Computed properties of AuBeAs (P63mc)

This crystal was derived from LiBeAs (P63mc) by replacing Li by Au.

Our DFT code relaxed the cell in r2SCAN, with our DFT code's soft PAW datasets, plane waves to 500 eV, Gaussian smearing of 0.1 eV. A copy was also relaxed with PBEsol (GPAW) and the machine-learned potential PET-MAD-S 1.6.

Computing times, on virtual CPUs of a shared AMD EPYC server
Method | k-points | One run
r2SCAN (our DFT code) | 10×10×5 | 37 s on 1 CPU
r2SCAN (VASP) | 10×10×5 | not given
PBEsol (GPAW) | 10×10×5 | not given
r2SCAN+D4 (VASP) | 10×10×5 | not given
HSE06 (VASP) | 10×10×6 | not given
PET-MAD-S 1.6 | n/a | 1.2 s on 1 CPU
One run is the wall time to compute the 6-atom cell from scratch, at fixed geometry with those k-points, plus any analysis of its bands, orbitals and charges, which differs between methods. HSE06 (VASP) takes its exact exchange from every second k-point along each axis.

An atom moved by 0.9 Å as the cell relaxed, so its bonds may not be those that it was built with. A machine-learned potential finds that this structure, once disturbed, distorts and gains at least 10 meV per atom. The density of states is a broadened average over interpolated bands, and can be 20% or more from the value at the Fermi level itself.

The crystal is hexagonal (P63mc). Its primitive cell in JSON:
{"lattice_angstrom": [[4.2407, 0.0, 0.0], [-2.1204, 3.6726, 0.0], [0.0, 0.0, 6.6247]], "species": ["Au", "Au", "Be", "Be", "As", "As"], "fractional": [[0.0, 0.0, 0.1452], [0.0, 0.0, 0.6452], [0.3333, 0.6667, 0.0795], [0.6667, 0.3333, 0.5795], [0.3333, 0.6667, 0.7406], [0.6667, 0.3333, 0.2406]]}

Property | Method and value
Formation energy (eV/atom) | r2SCAN gives −0.050, PBEsol gives −0.028, PET-MAD-S 1.6 gives −0.037
Volume per atom (Å³) | r2SCAN gives 17.20, PBEsol gives 16.94, PET-MAD-S 1.6 gives 17.53
Bulk modulus (GPa) | PBEsol gives 92
Density of states at E_F (states/eV per atom) | r2SCAN gives 0.08, PBEsol gives 0.08

It has no band gap in r2SCAN. It has none in HSE06 either.

At 0 K, PBEsol finds no imaginary vibration at the zone centre, though BEEF-vdW in the program VASP finds it unstable against strain.